Trigonal CsLiNb2O6 from first principles

This crystal was derived from KLiNb2O6 (R32; itself made from LiNbO3 by substitution) by replacing K by Cs.

How was it computed?
Structure relaxed by PBEsol in the program VASP. Also run on that structure: the hybrid HSE06@PBE (GPAW) and mBJ (VASP). Relaxed separately: the machine-learned potential SevenNet-0.

Computing times, on virtual CPUs of a shared server
Method | k-points | One run
PBEsol (VASP) | 6×6×6 | not given
mBJ (VASP) | 6×6×6 | not given
HSE06@PBE (GPAW) | 3×3×3 | 3.1 min on 2 CPUs
SevenNet-0 | n/a | under 1 s on 1 CPU
One run is the wall time to compute the 10-atom cell from scratch, at fixed geometry with those k-points, plus any analysis of its bands, orbitals and charges, which differs between methods.

A machine-learned potential finds that this structure, once disturbed, distorts and gains at least 199 meV per atom. The relaxed crystal lies within 0.1 Å of the higher symmetry Fm-3m. In a test of crystals so near a higher symmetry, about one in twenty had stopped over 1 meV per atom short of its minimum.

Where are the atoms?
The crystal is trigonal (R32). Its primitive cell in extended XYZ format, in Å:
10
Lattice="2.8417 1.6407 4.6418 -2.8417 1.6407 4.6418 0 -3.2814 4.6418" pbc="T T T"
Li 0 0 6.963
O -2.798 0 6.963
O 1.399 2.423 6.963
O -0.008 1.641 4.642
O -1.417 -0.827 4.642
O 1.425 -0.813 4.642
O 1.399 -2.423 6.963
Cs 0 0 0
Nb 0 0 3.481
Nb 0 0 10.444

Nb has 6 O at 2.01 Å.

What is known of its stability?
At 0 K, SevenNet-0 finds it unstable, with imaginary vibration at the zone centre (down to 264i cm⁻¹).

What does the calculation predict?
Property | Method and value
Band gap (eV) | PBEsol gives 1.49, HSE06@PBE gives 3.39, mBJ gives 2.27
Formation energy (eV/atom) | PBEsol gives −2.430, SevenNet-0 gives −2.259
Volume per atom (Å³) | PBEsol gives 12.99, SevenNet-0 gives 13.56
Harmonic-mean electron mass (m_e) | PBEsol gives 0.390

In PBEsol the gap is direct; the valence edge is mainly O p; the conduction edge is mainly Nb d.